ZrCrN2 (P-6m2)

This crystal was built from ZrMoN2 (P3m1; itself made from NbN by substitution) by replacing Mo by Cr.

Method
Structure relaxed by PBE in the program VASP. Also run on that structure: r2SCAN (VASP). Relaxed separately: the machine-learned potential SevenNet-0.

Computing times, on virtual CPUs of a shared server
Method | k-points | One run
PBE (VASP) | 11×11×8 | 5 min on 1 CPU
r2SCAN (VASP) | 11×11×8 | 10 min on 2 CPUs
SevenNet-0 | n/a | under 1 s on 1 CPU
One run is the wall time to compute the 4-atom cell from scratch, at fixed geometry with those k-points, plus any analysis of its bands, orbitals and charges, which differs between methods.

A machine-learned potential finds that this structure, once disturbed, distorts and gains at least 6 meV per atom. The density of states is a broadened average over interpolated bands, and can be 20% or more from the value at the Fermi level itself. The Fermi velocity is from interpolated bands, which at times puts it 10 to 20% too low. Bulk ZrCrN2 was computed with parallel spins. At its relaxed geometry under PBE, the lower of two antiparallel starts ends about 15 meV per magnetic atom lower, so the moment, gap and stability given are not the ground state's.

Structure
Hexagonal, P-6m2 (No. 187), with a = 3.675 Å, c = 4.364 Å
N 1c (1/3, 2/3, 0), 1f (2/3, 1/3, 1/2)
Zr 1d (1/3, 2/3, 1/2)
Cr 1e (2/3, 1/3, 0)

Properties
Property | PBE | SevenNet-0 | r2SCAN
Formation energy (eV/atom) | −0.942 | −0.908 | n/a
Spin moment per atom (μB) | 0.73 | n/a | 0.81
Volume per atom (Å³) | 12.76 | 12.70 | n/a
Bulk modulus (GPa) | n/a | 203 | n/a
Density of states at E_F (states/eV per atom) | 0.46 | n/a | 0.33
Mean Fermi velocity (10⁵ m/s) | 4.0 | n/a | 4.7

It has no band gap in PBE, and the states at the Fermi level are mainly Cr d. Local-orbital WC in the program SIESTA disagrees on the formation energy, giving −1.259 eV/atom.

Stability
At 0 K, SevenNet-0 finds no imaginary vibration in a supercell of 32 atoms.